Crystal record: Ba3Br5Cl (Amm2)

Ba3Br5Cl was derived from BaBr2 (P-62m) by replacing 16.7% of the Br by Cl in an ordered pattern.

How was it computed?
The geometry is from r2SCAN (our DFT code, 500 eV cutoff) under symmetry constraints. Single-point runs followed with the hybrid HSE06 (Quantum ESPRESSO). Values from PBEsol (our DFT code) follow a separate relaxation.

Computing times, on virtual CPUs of a shared AMD EPYC server
Method | k-points | One run
r2SCAN (our DFT code) | 4×4×5 | 60 s on 1 CPU
PBEsol (our DFT code) | 4×4×5 | 45 s on 1 CPU
r2SCAN+D3(BJ)-ATM (our DFT code) | 4×4×5 | 33 s on 1 CPU
TASK (VASP) | 4×4×5 | not given
HSE06 (Quantum ESPRESSO) | 2×2×3 | not given
HSE06+BSE (VASP) | 3×3×5 | not given
One run is the wall time to compute the 9-atom cell from scratch, at fixed geometry with those k-points, plus any analysis of its bands, orbitals and charges, which differs between methods. The time of a method with +BSE in its name includes its semilocal bands and screening, but not the run whose gap it borrows.

The formation energy's elemental references include the Br2 molecule.

Where are the atoms?
Orthorhombic, Amm2 (No. 38), with a = 4.832 Å, b = 14.746 Å, c = 8.505 Å
Cl 2a (0, 0, 0.408)
Br 4d (0, 0.2957, 0.295), 2b (1/2, 0, 0.744), 4e (1/2, 0.1292, 0.128)
Ba 2a (0, 0, 0.006), 4e (1/2, 0.1639, 0.498)

What does the calculation predict?
Band gap (eV): r2SCAN gives 4.39, HSE06 gives 4.91, PBEsol gives 3.72
Formation energy (eV/atom): r2SCAN gives −2.692, PBEsol gives −2.420
Volume per atom (Å³): r2SCAN gives 33.67, PBEsol gives 31.95
Bulk modulus (GPa): PBEsol gives 33
Harmonic-mean electron mass (m_e): r2SCAN gives 0.581, PBEsol gives 0.554

In r2SCAN the gap is direct; the valence edge is mainly Br p; the conduction edge is mainly Ba d. Excitons were added by the Bethe-Salpeter equation (HSE06+BSE, in VASP), on PBEsol bands moved rigidly to the gap of HSE06. The equation's k-mesh and limited bands can put its refractive index 5% off, or 10% near the absorption edge. HSE06's gap is often 1 to 3 eV too narrow in a wide-gap crystal, and about 1 eV in a thin film, which puts the excitons too low by as much, and an index up to 15% too high. In HSE06+BSE, the mean refractive index at 589 nm is 2.08.

What is known of its stability?
At 0 K, r2SCAN finds no imaginary vibration at the zone centre. Its r2SCAN energy of mixing from BaBr2 and BaCl2 in the P-62m structure is +21 meV/atom.